Relaxed structures: Ga2TeSe

In strained Ga2TeSe, one Te atom in 8 was replaced by Sb or Bi. All runs used one cell of 32 atoms, in which the atoms and the lattice normal to the strained plane relaxed.

Ga2TeSe (P63mc), under +0.8% of biaxial strain in the (0001) plane, relaxed in rev-vdW-DF2 (VASP):
{"group": "P6_3mc", "cell": {"a": 3.987, "c": 16.368}, "sites": [["Ga", "2b", "1/3", "2/3", 0.6786], ["Ga", "2b", "1/3", "2/3", 0.8284], ["Se", "2b", "1/3", "2/3", 0.3954], ["Te", "2b", "1/3", "2/3", 0.0977]]}

Ga2TeSe (P63mc), under +0.8% of biaxial strain in the (0001) plane, relaxed in r2SCAN+rVV10 (VASP):
{"group": "P6_3mc", "cell": {"a": 3.987, "c": 16.367}, "sites": [["Ga", "2b", "1/3", "2/3", 0.6792], ["Ga", "2b", "1/3", "2/3", 0.8278], ["Se", "2b", "1/3", "2/3", 0.3926], ["Te", "2b", "1/3", "2/3", 0.1004]]}

Sb substituting for Te in Ga2TeSe (P63mc), under +0.8% of biaxial strain in the (0001) plane, 1 in 8, relaxed in rev-vdW-DF2 (VASP) (doubtful):
{"group": "P3m1", "cell": {"a": 7.975, "c": 16.262}, "sites": [["Ga", "1a", 0, 0, 0.6711], ["Ga", "1a", 0, 0, 0.8221], ["Ga", "1b", "1/3", "2/3", 0.1706], ["Ga", "1b", "1/3", "2/3", 0.322], ["Ga", "3d", 0.0001, 0.5001, 0.8221], ["Ga", "3d", 0.0002, 0.5001, 0.671], ["Ga", "3d", 0.3154, 0.1577, 0.3225], ["Ga", "3d", 0.3323, 0.1661, 0.1712], ["Sb", "1a", 0, 0, 0.4137], ["Se", "1a", 0, 0, 0.1017], ["Se", "1b", "1/3", "2/3", 0.6035], ["Se", "3d", 0.0003, 0.5001, 0.1033], ["Se", "3d", 0.3333, 0.1666, 0.6038], ["Te", "1b", "1/3", "2/3", 0.9036], ["Te", "3d", 0.3334, 0.1667, 0.9034], ["Te", "3d", 0.5018, 0.0036, 0.3999]]}

Sb substituting for Te in Ga2TeSe (P63mc), under +0.8% of biaxial strain in the (0001) plane, 1 in 8, relaxed in r2SCAN+rVV10 (VASP):
{"group": "P3m1", "cell": {"a": 7.975, "c": 16.256}, "sites": [["Ga", "1a", 0, 0, 0.6712], ["Ga", "1a", 0, 0, 0.8212], ["Ga", "1b", "1/3", "2/3", 0.171], ["Ga", "1b", "1/3", "2/3", 0.3211], ["Ga", "3d", 0.0001, 0.5, 0.8214], ["Ga", "3d", 0.0001, 0.5001, 0.6715], ["Ga", "3d", 0.3172, 0.1586, 0.3219], ["Ga", "3d", 0.332, 0.166, 0.172], ["Sb", "1a", 0, 0, 0.4103], ["Se", "1a", 0, 0, 0.1047], ["Se", "1b", "1/3", "2/3", 0.6064], ["Se", "3d", 0.0001, 0.5, 0.1064], ["Se", "3d", 0.3335, 0.1668, 0.6066], ["Te", "1b", "1/3", "2/3", 0.9008], ["Te", "3d", 0.3333, 0.1666, 0.9005], ["Te", "3d", 0.5015, 0.0029, 0.3974]]}

Bi substituting for Te in Ga2TeSe (P63mc), under +0.8% of biaxial strain in the (0001) plane, 1 in 8, relaxed in rev-vdW-DF2 (VASP):
{"group": "P3m1", "cell": {"a": 7.975, "c": 16.321}, "sites": [["Bi", "1a", 0, 0, 0.4204], ["Ga", "1a", 0, 0, 0.6727], ["Ga", "1a", 0, 0, 0.823], ["Ga", "1b", "1/3", "2/3", 0.1704], ["Ga", "1b", "1/3", "2/3", 0.3211], ["Ga", "3d", 0.0005, 0.5002, 0.8224], ["Ga", "3d", 0.001, 0.5005, 0.6718], ["Ga", "3d", 0.3151, 0.1576, 0.3208], ["Ga", "3d", 0.332, 0.166, 0.1702], ["Se", "1a", 0, 0, 0.1007], ["Se", "1b", "1/3", "2/3", 0.6038], ["Se", "3d", 0.0004, 0.5002, 0.1028], ["Se", "3d", 0.3332, 0.1666, 0.6051], ["Te", "1b", "1/3", "2/3", 0.9038], ["Te", "3d", 0.3338, 0.1669, 0.9034], ["Te", "3d", 0.502, 0.004, 0.3982]]}

Bi substituting for Te in Ga2TeSe (P63mc), under +0.8% of biaxial strain in the (0001) plane, 1 in 8, relaxed in r2SCAN+rVV10 (VASP):
{"group": "P3m1", "cell": {"a": 7.975, "c": 16.309}, "sites": [["Bi", "1a", 0, 0, 0.418], ["Ga", "1a", 0, 0, 0.6728], ["Ga", "1a", 0, 0, 0.8219], ["Ga", "1b", "1/3", "2/3", 0.1704], ["Ga", "1b", "1/3", "2/3", 0.3201], ["Ga", "3d", 0.0004, 0.5002, 0.822], ["Ga", "3d", 0.001, 0.5005, 0.6727], ["Ga", "3d", 0.3166, 0.1583, 0.3201], ["Ga", "3d", 0.3316, 0.1658, 0.1706], ["Se", "1a", 0, 0, 0.1032], ["Se", "1b", "1/3", "2/3", 0.607], ["Se", "3d", 0.0003, 0.5001, 0.1055], ["Se", "3d", 0.3336, 0.1668, 0.608], ["Te", "1b", "1/3", "2/3", 0.9012], ["Te", "3d", 0.3334, 0.1667, 0.9007], ["Te", "3d", 0.5017, 0.0034, 0.3956]]}
